Relaxed structures: CsGeI3

Superlattices of CsGeI3 and CsSnI3 were built with (0001) interfaces. Each has n planes of Ge and then n of Sn, and n was varied. Each stands free: its atoms and lattice relaxed, so the two kinds of layer share one in-plane lattice. The two pure crystals are given unstrained, in the same structure.

CsSnI3 (R3m), unstable to distortion according to a learned potential, relaxed in PBEsol (GPAW) (doubtful: the k-mesh, or the interpolation on it, may be too coarse):
{"group": "R3m", "cell": {"a": 8.683, "c": 10.741}, "sites": [["Cs", "3a", 0, 0, 0.0302], ["I", "9b", 0.0075, 0.5038, 0.0045], ["Sn", "3a", 0, 0, 0.5184]]}
